Crystal record: BiVSe4 (P2/m)

The starting structure is that of HfS2 (P-3m1), with Hf replaced by equal parts of Bi and V and S replaced by Se in one ordered arrangement.

How was it computed?
PBE+D3(BJ): plane-wave DFT (VASP), gave the structure
LDA: plane-wave DFT (GPAW), at the PBE+D3(BJ) geometry

Computing times, on virtual CPUs of a shared server
Method | k-points | One run
PBE+D3(BJ) (VASP) | 7×11×6 | not given
LDA (GPAW) | 7×11×6 | 3.6 min on 6 CPUs
One run is the wall time to compute the 6-atom cell from scratch, at fixed geometry with those k-points, plus any analysis of its bands, orbitals and charges, which differs between methods.

The density of states is a broadened average over interpolated bands, and can be 20% or more from the value at the Fermi level itself. Bulk BiVSe4 was computed with parallel spins. At its relaxed geometry under PBE+D3(BJ), one antiparallel start ends within 15 meV per magnetic atom, so the true order is left open. A review of the runs doubts the density of states, spin moment per atom and formation energy, as the cell's symmetry or starting geometry may have kept it from a lower structure.

What does the calculation predict?
Property | Method and value
Formation energy (eV/atom) | PBE+D3(BJ) gives −0.374
Spin moment per atom (μB) | PBE+D3(BJ) gives 0.07, LDA gives 0.00
Volume per atom (Å³) | PBE+D3(BJ) gives 23.17
Density of states at E_F (states/eV per atom) | PBE+D3(BJ) gives 0.53, LDA gives 0.49

It has no band gap in PBE+D3(BJ), and the states at the Fermi level are mainly V d and Se p.

Where are the atoms?
The crystal is monoclinic (P2/m). Its primitive cell in fractional coordinates:
a, b, c = 5.524, 3.633, 6.94 Å; α, β, γ = 90°, 93.57°, 90°
V 0 0 0
Se 0.2614 0.5 0.8683
Se 0.7144 0 0.7111
Se 0.2856 0 0.2889
Se 0.7386 0.5 0.1317
Bi 0 0.5 0.5